Relaxed structures: K3As

In K3As, one As atom in 6 was replaced by Si, Ge or Se. All runs used one cell of 24 atoms, in which the atoms and the lattice relaxed.

Si substituting for As in K3As (P63/mmc), 1 in 6, spin-polarized, relaxed in PBEsol (VASP):
{"group": "P-62m", "cell": {"a": 10.006, "c": 10.324}, "sites": [["As", "2d", "1/3", "2/3", 0.5], ["As", "3f", 0, 0.6651, 0], ["K", "2e", 0, 0, 0.1643], ["K", "3f", 0, 0.333, 0], ["K", "3g", 0, 0.3372, 0.5], ["K", "4h", "1/3", "2/3", 0.1692], ["K", "6i", 0, 0.6637, 0.3253], ["Si", "1b", 0, 0, 0.5]]}

Ge substituting for As in K3As (P63/mmc), 1 in 6, spin-polarized, relaxed in PBEsol (VASP):
{"group": "P-62m", "cell": {"a": 10.015, "c": 10.336}, "sites": [["As", "2d", "1/3", "2/3", 0.5], ["As", "3f", 0, 0.6649, 0], ["Ge", "1b", 0, 0, 0.5], ["K", "2e", 0, 0, 0.1638], ["K", "3f", 0, 0.3328, 0], ["K", "3g", 0, 0.3378, 0.5], ["K", "4h", "1/3", "2/3", 0.1691], ["K", "6i", 0, 0.6627, 0.3249]]}

Se substituting for As in K3As (P63/mmc), 1 in 6, spin-polarized, relaxed in PBEsol (VASP):
{"group": "P-62m", "cell": {"a": 9.989, "c": 10.276}, "sites": [["As", "2d", "1/3", "2/3", 0.5], ["As", "3f", 0, 0.6694, 0], ["K", "2e", 0, 0, 0.1695], ["K", "3f", 0, 0.3348, 0], ["K", "3g", 0, 0.3297, 0.5], ["K", "4h", "1/3", "2/3", 0.1689], ["K", "6i", 0, 0.6565, 0.3251], ["Se", "1b", 0, 0, 0.5]]}
